Relaxed structures: Al2SeS

Biaxial strain was applied to Al2SeS in the (0001) plane. Positive strain is tensile. Indices refer to the conventional cell of the ordered crystal (P-6m2). The atoms and the rest of the lattice relaxed, so that the only stress is the imposed one.

Al2SeS (P-6m2), +0.75% biaxial strain in the (0001) plane, relaxed in PBE+D3(BJ) (VASP):
{"group": "P-6m2", "cell": {"a": 3.664, "c": 15.923}, "sites": [["Al", "2g", 0, 0, 0.0807], ["Al", "2i", "2/3", "1/3", 0.4195], ["S", "2i", "2/3", "1/3", 0.1443], ["Se", "2h", "1/3", "2/3", 0.3439]]}

Al2SeS (P-6m2), +2.25% biaxial strain in the (0001) plane, relaxed in PBE+D3(BJ) (VASP):
{"group": "P-6m2", "cell": {"a": 3.718, "c": 15.786}, "sites": [["Al", "2g", 0, 0, 0.0813], ["Al", "2i", "2/3", "1/3", 0.4188], ["S", "2i", "2/3", "1/3", 0.1437], ["Se", "2h", "1/3", "2/3", 0.3442]]}

Al2SeS (P-6m2), +2.25% biaxial strain in the (0001) plane, other dimensions held, relaxed in PBE+D3(BJ) (VASP):
{"group": "P-6m2", "cell": {"a": 3.718, "c": 15.986}, "sites": [["Al", "2g", 0, 0, 0.0804], ["Al", "2i", "2/3", "1/3", 0.4197], ["S", "2i", "2/3", "1/3", 0.1422], ["Se", "2h", "1/3", "2/3", 0.3458]]}
